CrNi3 (Pmmm)

The starting structure is a calculated one from the Alexandria database (agm003163872).

Method
The geometry is from PBEsol (VASP, 500 eV cutoff) under symmetry constraints. Values from the machine-learned potential MACE-MPA-0 and r2SCAN (VASP) follow a separate relaxation.

Computing times, on virtual CPUs of a shared Intel Xeon server
Method | k-points | One run
PBEsol (VASP) | 14×10×7 | not given
r2SCAN (VASP) | 14×10×7 | not given
TM (VASP) | 14×10×7 | not given
MACE-MPA-0 | n/a | under 1 s on 1 CPU
PBEsol+DMFT (w2dynamics) | 22×16×12 | 18 min on 8 CPUs
One run is the wall time to compute the 4-atom cell from scratch, at fixed geometry with those k-points, plus any analysis of its bands, orbitals and charges, which differs between methods. DMFT's k-points and times are for primitive cells, which can have fewer atoms, and one run covers its bands and all the iterations of its loop.

The density of states is a broadened average over interpolated bands, and can be 20% or more from the value at the Fermi level itself. Bulk CrNi3 was computed with parallel spins. At its relaxed geometry under PBEsol, the lower of two antiparallel starts ends within 15 meV per magnetic atom, so the true order is left open.

Structure
The crystal is orthorhombic (Pmmm). Its primitive cell in extended XYZ format, in Å:
4
Lattice="2.4439 0 0 0 3.514 0 0 0 4.876" pbc="T T T"
Cr 0 0 0
Ni 0 0 2.438
Ni 1.222 1.757 1.209
Ni 1.222 1.757 3.667

Stability
At 0 K, PBEsol finds no imaginary vibration at the zone centre, though MACE-MPA-0 finds it unstable, with imaginary vibration in a supercell of 64 atoms (down to 34i cm⁻¹).

Properties
Formation energy (eV/atom): PBEsol gives 0.002, MACE-MPA-0 gives 0.024
Spin moment per atom (μB): PBEsol gives 0.10, r2SCAN gives 0.89
Volume per atom (Å³): PBEsol gives 10.47, MACE-MPA-0 gives 11.12
Bulk modulus (GPa): PBEsol gives 245, MACE-MPA-0 gives 205
Density of states at E_F (states/eV per atom): PBEsol gives 1.31, r2SCAN gives 1.10

It has no band gap in PBEsol, and the states at the Fermi level are mainly Ni d and Cr d. With 19×13×9 k-points in place of 14×10×7, PBEsol gives a spin moment per atom of 0.13 μB. RPA@PBEsol in the program VASP has no result, as its orbitals don't keep the cell's spin state. Dynamical mean-field theory (PBEsol+DMFT in w2dynamics; U = 4.5 eV and J = 0.7 eV on Cr d; U = 8.5 eV and J = 0.93 eV on Ni d) describes the paramagnet at 600 K. Such results depend on U and J. The paramagnet is a Fermi liquid. It has a mass enhancement of 1.8 and unscreened d moments of up to 1.0 μB.